Relaxed structures: Sr2SnO4

In Sr2SnO4, one Sr atom in 8 was replaced by K, Y or Ba. All runs used one cell of 28 atoms, in which the atoms and the lattice relaxed.

K substituting for Sr in Sr2SnO4 (Cmce), 1 in 8, spin-polarized, relaxed in r2SCAN:
28
Lattice="-2.8769 -6.3004 0.0159 -5.7453 0.0108 -5.798 5.7604 0.0118 -5.8128" pbc="T T T"
O -4.216 -6.123 -10.042
O -2.855 -2.038 -9.009
Sr 0.012 -1.81 -8.85
Sn 0.007 -6.258 -8.694
Sr -2.793 -4.4 -8.702
O -0.031 -4.211 -8.693
Sn -2.847 -0.027 -8.681
O -4.341 -0.232 -7.283
O 1.354 -0.111 -7.349
O -1.473 -0.382 -7.173
O -3.057 -4.188 -6.088
O 3.045 -4.234 -6.011
Sn 2.863 -6.259 -5.8
Sn -2.895 -6.174 -5.832
Sr -5.794 -4.439 -5.788
K 0.041 -4.384 -5.836
Sr 2.922 -1.809 -5.772
Sr -3.004 -1.818 -5.686
O -5.797 -2.022 -5.63
O 0.346 -1.871 -5.371
O -7.153 -6.233 -4.383
O -1.461 -6.178 -4.352
O -4.281 -6.173 -4.325
O -2.847 -2.046 -3.067
Sr -0.041 -1.873 -2.862
Sr -2.882 -4.463 -2.768
O -0.067 -4.317 -2.609
O -1.443 -0.106 -1.455

K substituting for Sr in Sr2SnO4 (Cmce), 1 in 8, spin-polarized, relaxed in PBEsol:
28
Lattice="-2.8714 -6.2345 -0.0043 -5.7351 -0.0076 -5.8409 5.7322 0.0008 -5.8381" pbc="T T T"
O -4.231 -6.043 -10.139
O -2.89 -2.041 -9.107
Sr -0.027 -1.806 -8.878
Sn -2.868 -0.007 -8.751
Sr -2.848 -4.402 -8.712
O -0.06 -4.192 -8.701
Sn 2.866 -0.005 -8.749
O -4.301 -0.311 -7.292
O -1.452 -0.321 -7.275
O 1.391 -0.226 -7.348
O -3.04 -4.172 -6.195
O 3.028 -4.2 -6.112
Sn -2.864 -6.164 -5.854
Sr -5.764 -4.405 -5.873
K 0.02 -4.38 -5.912
Sn 2.85 -6.228 -5.844
Sr 2.856 -1.812 -5.766
Sr -2.857 -1.822 -5.73
O -5.821 -2.039 -5.569
O 0.073 -1.925 -5.478
O -7.152 -6.152 -4.408
O -4.305 -6.026 -4.379
O -1.491 -5.976 -4.32
O -2.815 -2.056 -3.179
Sr 0.006 -1.844 -2.989
Sr -2.857 -4.424 -2.798
O -0.017 -4.218 -2.556
O -1.405 -0.188 -1.493

Y substituting for Sr in Sr2SnO4 (Cmce), 1 in 8, relaxed in r2SCAN:
28
Lattice="-2.8332 -6.2438 0.0021 -5.7761 0.0527 -5.8298 5.7829 -0.0518 -5.8367" pbc="T T T"
O -1.552 -5.971 -10.026
O -2.929 -1.995 -9.11
Sr 0.15 -1.887 -8.773
Sr -2.943 -4.362 -8.694
O 0.132 -4.243 -8.141
O -1.257 -0.2 -7.502
O -4.191 -0.226 -7.16
O 1.648 -0.265 -7.084
O 3.115 -4.252 -6.187
O -2.51 -4.184 -6.186
Sr -5.901 -4.362 -5.926
Y -0.248 -4.427 -5.948
Sn 2.928 -6.283 -5.834
Sr 3.021 -1.899 -5.767
Sn -0.018 -0.042 -5.845
Sr -2.843 -1.814 -5.742
O -0.093 -2.247 -5.536
O -5.86 -1.978 -5.422
O 1.223 -5.838 -4.687
O -4.437 -5.942 -4.52
O -1.507 -5.974 -4.274
O -3.017 -2.044 -3.257
Sr 0.14 -1.858 -3.012
Sn 0.067 -6.247 -2.943
Sn -2.88 0.001 -2.895
Sr -2.895 -4.411 -2.805
O 0.119 -4.201 -2.558
O -1.256 -0.301 -1.637

Y substituting for Sr in Sr2SnO4 (Cmce), 1 in 8, relaxed in PBEsol:
28
Lattice="-2.8267 -6.1857 0.0009 -5.8047 0.0701 -5.816 5.8134 -0.0724 -5.8247" pbc="T T T"
O -1.555 -5.885 -9.979
O -3.008 -1.974 -9.135
Sr 0.199 -1.88 -8.753
Sr -2.985 -4.317 -8.68
O 0.21 -4.211 -8.088
O -1.243 -0.259 -7.512
O -4.191 -0.247 -7.12
O 1.682 -0.293 -7.038
O 3.185 -4.225 -6.206
O -2.5 -4.137 -6.227
Y -0.263 -4.394 -5.929
Sr -5.938 -4.304 -5.906
Sn 2.966 -6.247 -5.821
Sr 3.083 -1.898 -5.759
Sn -0.022 -0.043 -5.835
Sr -2.815 -1.796 -5.731
O -0.136 -2.231 -5.489
O -5.931 -1.949 -5.366
O 1.23 -5.765 -4.705
O -4.458 -5.851 -4.534
O -1.508 -5.846 -4.252
O -3.068 -2.029 -3.281
Sr 0.188 -1.853 -3.011
Sn 0.087 -6.197 -2.939
Sn -2.891 0.008 -2.885
Sr -2.941 -4.367 -2.793
O 0.208 -4.165 -2.507
O -1.235 -0.344 -1.661

Ba substituting for Sr in Sr2SnO4 (Cmce), 1 in 8, relaxed in r2SCAN:
28
Lattice="-2.8639 -6.321 -0.0065 -5.7429 0.0009 -5.8098 5.7398 -0.0118 -5.8067" pbc="T T T"
O -1.456 -6.215 -10.152
O -2.897 -2.066 -8.979
Sr -0.009 -1.85 -8.82
Sr -2.87 -4.476 -8.661
Sn -2.872 -0.018 -8.702
O -0.042 -4.272 -8.566
O -1.419 -0.227 -7.28
O -4.272 -0.205 -7.227
O 1.445 -0.222 -7.248
O -2.902 -4.262 -6.083
O 2.942 -4.284 -6.037
Sr -5.753 -4.465 -5.87
Sn -2.876 -6.301 -5.811
Ba 0.004 -4.426 -5.847
Sn -5.731 -0.007 -5.815
Sr 2.909 -1.859 -5.741
Sr -2.866 -1.846 -5.729
O -5.779 -2.058 -5.606
O -0.02 -1.987 -5.509
O 1.458 -6.205 -4.351
O -4.339 -6.1 -4.391
O -1.487 -6.137 -4.295
O -2.838 -2.059 -3.14
Sr 0.017 -1.856 -2.947
Sn -2.874 -0.002 -2.913
Sr -2.868 -4.471 -2.836
O 0.032 -4.287 -2.667
O -1.394 -0.15 -1.495

Ba substituting for Sr in Sr2SnO4 (Cmce), 1 in 8, relaxed in PBEsol:
28
Lattice="-2.8575 -6.2474 -0.007 -5.7364 0.0033 -5.8416 5.7309 -0.0139 -5.8362" pbc="T T T"
O -1.452 -6.081 -10.208
O -2.9 -2.055 -9.088
Sr -0.009 -1.827 -8.883
Sr -2.865 -4.421 -8.693
Sn -2.869 -0.017 -8.749
O -0.048 -4.207 -8.539
O -4.266 -0.259 -7.263
O -1.419 -0.282 -7.318
O 1.444 -0.289 -7.282
O -2.884 -4.199 -6.18
O 2.936 -4.22 -6.134
Sr -5.75 -4.412 -5.925
Ba 0.003 -4.381 -5.891
Sn -2.871 -6.228 -5.842
Sr 2.916 -1.839 -5.756
Sn -5.724 -0.004 -5.848
Sr -2.851 -1.827 -5.745
O -5.779 -2.048 -5.576
O -0.042 -1.979 -5.473
O 1.464 -6.086 -4.367
O -4.332 -5.953 -4.415
O -1.487 -6.016 -4.313
O -2.834 -2.046 -3.224
Sr 0.022 -1.835 -2.977
Sn -2.871 0.001 -2.929
Sr -2.867 -4.415 -2.838
O 0.037 -4.224 -2.627
O -1.393 -0.201 -1.503
